Relaxed structures: Sc4RuCu2Ga

One point defect at a time was put into Sc4RuCu2Ga: Ga-on-Sc antisite (next to 4 Cu, 1 Ga, 3 Ru and 6 Sc); Ga vacancy. The perfect cell has 32 atoms. Its lattice was held, and the atoms relaxed.

Sc4RuCu2Ga (R-3m), relaxed in r2SCAN+SOC:
{"group": "R-3m", "cell": {"a": 4.596, "c": 22.616}, "sites": [["Cu", "6c", 0, 0, 0.2491], ["Ga", "3b", 0, 0, 0.5], ["Ru", "3a", 0, 0, 0], ["Sc", "6c", 0, 0, 0.1203], ["Sc", "6c", 0, 0, 0.3714]]}

A neutral Ga-on-Sc antisite (next to 4 Cu, 1 Ga, 3 Ru and 6 Sc) in Sc4RuCu2Ga (R-3m), 32-atom cell, relaxed in r2SCAN:
{"group": "R3m", "cell": {"a": 9.193, "c": 22.615}, "sites": [["Cu", "3a", 0, 0, 0.2534], ["Cu", "3a", 0, 0, 0.7561], ["Cu", "9b", 0.1679, 0.3359, 0.082], ["Cu", "9b", 0.1691, 0.3382, 0.5829], ["Ga", "3a", 0, 0, 0], ["Ga", "3a", 0, 0, 0.8713], ["Ga", "9b", 0.0059, 0.5029, 0.9997], ["Ru", "3a", 0, 0, 0.5003], ["Ru", "9b", 0.0038, 0.5019, 0.4995], ["Sc", "3a", 0, 0, 0.1277], ["Sc", "3a", 0, 0, 0.3799], ["Sc", "3a", 0, 0, 0.6202], ["Sc", "9b", 0.0031, 0.5015, 0.3802], ["Sc", "9b", 0.0037, 0.5019, 0.8707], ["Sc", "9b", 0.0079, 0.5039, 0.619], ["Sc", "9b", 0.1691, 0.3382, 0.4631]]}

A neutral Ga-on-Sc antisite (next to 4 Cu, 1 Ga, 3 Ru and 6 Sc) in Sc4RuCu2Ga (R-3m), 32-atom cell, relaxed in PBEsol:
{"group": "R3m", "cell": {"a": 9.119, "c": 22.396}, "sites": [["Cu", "3a", 0, 0, 0.2541], ["Cu", "3a", 0, 0, 0.7551], ["Cu", "9b", 0.1677, 0.3355, 0.0808], ["Cu", "9b", 0.1684, 0.3368, 0.5839], ["Ga", "3a", 0, 0, 0.0001], ["Ga", "3a", 0, 0, 0.8715], ["Ga", "9b", 0.0057, 0.5028, 0.9997], ["Ru", "3a", 0, 0, 0.5005], ["Ru", "9b", 0.0031, 0.5016, 0.4994], ["Sc", "3a", 0, 0, 0.1276], ["Sc", "3a", 0, 0, 0.38], ["Sc", "3a", 0, 0, 0.6206], ["Sc", "9b", 0.003, 0.5015, 0.3803], ["Sc", "9b", 0.0034, 0.5017, 0.8706], ["Sc", "9b", 0.0075, 0.5037, 0.6188], ["Sc", "9b", 0.1688, 0.3377, 0.4632]]}

A neutral Ga-on-Sc antisite (next to 4 Cu, 1 Ga, 3 Ru and 6 Sc) in Sc4RuCu2Ga (R-3m), 32-atom cell, relaxed in r2SCAN+SOC:
{"group": "R3m", "cell": {"a": 9.192, "c": 22.616}, "sites": [["Cu", "3a", 0, 0, 0.2533], ["Cu", "3a", 0, 0, 0.7562], ["Cu", "9b", 0.1679, 0.3359, 0.082], ["Cu", "9b", 0.1692, 0.3383, 0.5828], ["Ga", "3a", 0, 0, 0], ["Ga", "3a", 0, 0, 0.8713], ["Ga", "9b", 0.0059, 0.5029, 0.9997], ["Ru", "3a", 0, 0, 0.5003], ["Ru", "9b", 0.0039, 0.5019, 0.4995], ["Sc", "3a", 0, 0, 0.1277], ["Sc", "3a", 0, 0, 0.3799], ["Sc", "3a", 0, 0, 0.6203], ["Sc", "9b", 0.0031, 0.5015, 0.3801], ["Sc", "9b", 0.0037, 0.5018, 0.8708], ["Sc", "9b", 0.0079, 0.5039, 0.619], ["Sc", "9b", 0.169, 0.3381, 0.4631]]}

A neutral Ga vacancy in Sc4RuCu2Ga (R-3m), 32-atom cell, relaxed in r2SCAN:
{"group": "R-3m", "cell": {"a": 9.193, "c": 22.615}, "sites": [["Cu", "6c", 0, 0, 0.2514], ["Cu", "18h", 0.0076, 0.5038, 0.2486], ["Ga", "9e", 0, 0.5, 0], ["Ru", "3b", 0, 0, 0.5], ["Ru", "9d", 0, 0.5, 0.5], ["Sc", "6c", 0, 0, 0.1275], ["Sc", "6c", 0, 0, 0.3795], ["Sc", "18h", 0.003, 0.5015, 0.8718], ["Sc", "18h", 0.01, 0.505, 0.6218]]}

A neutral Ga vacancy in Sc4RuCu2Ga (R-3m), 32-atom cell, relaxed in PBEsol:
{"group": "R-3m", "cell": {"a": 9.119, "c": 22.396}, "sites": [["Cu", "6c", 0, 0, 0.2526], ["Cu", "18h", 0.0086, 0.5043, 0.2492], ["Ga", "9e", 0, 0.5, 0], ["Ru", "3b", 0, 0, 0.5], ["Ru", "9d", 0, 0.5, 0.5], ["Sc", "6c", 0, 0, 0.1274], ["Sc", "6c", 0, 0, 0.3795], ["Sc", "18h", 0.0034, 0.5017, 0.8718], ["Sc", "18h", 0.0103, 0.5051, 0.6217]]}

A neutral Ga vacancy in Sc4RuCu2Ga (R-3m), 32-atom cell, relaxed in r2SCAN+SOC:
{"group": "R-3m", "cell": {"a": 9.192, "c": 22.616}, "sites": [["Cu", "6c", 0, 0, 0.2513], ["Cu", "18h", 0.0076, 0.5038, 0.2486], ["Ga", "9e", 0, 0.5, 0], ["Ru", "3b", 0, 0, 0.5], ["Ru", "9d", 0, 0.5, 0.5], ["Sc", "6c", 0, 0, 0.1274], ["Sc", "6c", 0, 0, 0.3794], ["Sc", "18h", 0.003, 0.5015, 0.8718], ["Sc", "18h", 0.01, 0.505, 0.6218]]}
